Relaxed structures: AgSn

The crystal structure of AgSn was changed from P3m1 to NiAs type, CuPt type or CsCl type. The composition was held, and the atoms and the lattice relaxed within each structure's symmetry.

AgSn (P3m1), unstable to distortion according to a learned potential, relaxed in r2SCAN (VASP):
{"group": "P3m1", "cell": {"a": 3.214, "c": 9.91}, "sites": [["Ag", "1a", 0, 0, 0.5171], ["Ag", "1c", "2/3", "1/3", 0.7352], ["Sn", "1a", 0, 0, 0.9753], ["Sn", "1b", "1/3", "2/3", 0.2724]]}

AgSn (P3m1), unstable to distortion according to a learned potential, relaxed in PBEsol (VASP):
{"group": "P3m1", "cell": {"a": 3.18, "c": 9.752}, "sites": [["Ag", "1a", 0, 0, 0.5162], ["Ag", "1c", "2/3", "1/3", 0.7357], ["Sn", "1a", 0, 0, 0.9754], ["Sn", "1b", "1/3", "2/3", 0.2727]]}

AgSn (P3m1), unstable to distortion according to a learned potential, relaxed in LDA (CP2K):
{"group": "P3m1", "cell": {"a": 3.147, "c": 9.72}, "sites": [["Ag", "1a", 0, 0, 0.5164], ["Ag", "1c", "2/3", "1/3", 0.7352], ["Sn", "1a", 0, 0, 0.9751], ["Sn", "1b", "1/3", "2/3", 0.2732]]}

AgSn (R-3m), unstable to distortion according to a learned potential, relaxed in LDA (CP2K):
{"group": "R-3m", "cell": {"a": 3.307, "c": 13.058}, "sites": [["Ag", "3a", 0, 0, 0], ["Sn", "3b", 0, 0, 0.5]]}
